Relaxed structures: Hf3Ti2S5Se5

Sheets with different numbers of layers were taken from layered Hf3Ti2S5Se5, stacked as in the bulk. Each sheet stands free in vacuum, and its atoms and in-plane lattice relaxed.

A sheet of Hf3Ti2S5Se5 (Cm), 1 layer, relaxed in r2SCAN+D3(BJ):
15
Lattice="15.7176 -0.0035 0 -0.4162 3.5967 0 0 0 16.2365" pbc="T T F"
Se 8.223 0.952 6.54
Se 11.029 3.099 6.527
Se 14.473 1.675 6.585
S 5.062 2.408 6.719
S 2.132 0.247 6.762
Ti 6.253 0.724 8.077
Hf 12.301 1.424 8.137
Ti 9.005 2.864 8.121
Hf 0.052 0.006 8.184
Hf 3.033 2.173 8.159
S 10.153 1.175 9.44
S 7.021 2.635 9.417
S 4.313 0.499 9.556
Se 13.157 3.345 9.74
Se 0.903 1.927 9.797

A sheet of Hf3Ti2S5Se5 (Cm), 1 layer, relaxed in rVV10:
15
Lattice="15.8729 -0.0021 0 -0.42 3.6293 0 0 0 16.2365" pbc="T T F"
Se 8.309 0.962 6.521
Se 14.603 1.69 6.55
Se 11.128 3.127 6.51
S 2.151 0.249 6.732
S 5.118 2.431 6.694
Ti 6.323 0.732 8.072
Hf 12.423 1.438 8.147
Hf 3.075 2.195 8.146
Hf 0.062 0.007 8.169
Ti 9.09 2.891 8.156
S 7.081 2.658 9.438
S 10.255 1.187 9.471
S 4.347 0.503 9.565
Se 0.91 1.944 9.817
Se 13.297 3.378 9.773

A sheet of Hf3Ti2S5Se5 (Cm), 2 layers, relaxed in r2SCAN+D3(BJ):
30
Lattice="15.7064 -0.003 0 -0.4158 3.5931 0 0 0 22.2862" pbc="T T F"
Se 14.494 1.677 6.478
Se 11.002 3.094 6.515
S 2.238 0.259 6.731
Se 8.247 0.954 6.659
S 5.16 2.418 6.824
Hf 0.104 0.012 8.063
Hf 12.337 1.428 8.068
Ti 6.297 0.729 8.225
Hf 3.083 2.177 8.177
Ti 9.043 2.867 8.224
S 10.257 1.187 9.492
S 4.312 0.499 9.621
S 7.084 2.64 9.558
Se 13.225 3.351 9.641
Se 0.898 1.925 9.71
Se 14.408 1.667 12.629
Se 11.176 3.114 12.555
Se 2.097 0.243 12.684
S 8.404 0.973 12.68
S 5.033 2.403 12.765
Ti 9.181 2.883 14.048
Hf 6.385 0.739 14.132
Ti 12.349 1.429 14.149
Hf 2.995 2.167 14.259
Hf 15.228 3.583 14.258
S 10.338 1.196 15.405
S 7.248 2.659 15.528
S 13.049 3.331 15.501
Se 4.304 0.498 15.84
Se 0.815 1.915 15.847

A sheet of Hf3Ti2S5Se5 (Cm), 2 layers, relaxed in rVV10:
30
Lattice="15.8737 -0.0014 0 -0.4199 3.6281 0 0 0 22.2862" pbc="T T F"
Se 14.639 1.694 6.431
Se 11.104 3.123 6.485
Se 8.333 0.964 6.645
S 2.266 0.262 6.702
S 5.222 2.443 6.812
Hf 0.111 0.013 8.037
Hf 12.463 1.442 8.06
Ti 6.366 0.737 8.236
Hf 3.125 2.2 8.168
Ti 9.129 2.895 8.258
S 10.372 1.2 9.519
S 4.349 0.503 9.64
S 7.156 2.666 9.593
Se 0.902 1.943 9.724
Se 13.372 3.386 9.659
Se 11.297 3.146 12.534
Se 14.555 1.684 12.616
Se 2.108 0.244 12.653
S 8.5 0.984 12.653
S 5.084 2.427 12.733
Ti 9.288 2.913 14.047
Hf 6.466 0.748 14.115
Ti 12.479 1.444 14.182
Hf 3.04 2.19 14.248
Hf 15.393 3.62 14.276
S 10.44 1.208 15.426
S 7.317 2.685 15.536
S 13.189 3.365 15.532
Se 4.351 0.504 15.862
Se 0.836 1.935 15.886
